Relaxed structures: NiSi

The crystal structure of NiSi was changed from Pnma to wurtzite, Pmmn or rocksalt. The composition was held, and the atoms and the lattice relaxed within each structure's symmetry.

NiSi (P63/mmc), unstable to distortion according to a learned potential, relaxed in PBEsol (VASP):
{"group": "P6_3/mmc", "cell": {"a": 3.934, "c": 4.461}, "sites": [["Ni", "2d", "1/3", "2/3", 0.75], ["Si", "2c", "1/3", "2/3", 0.25]]}
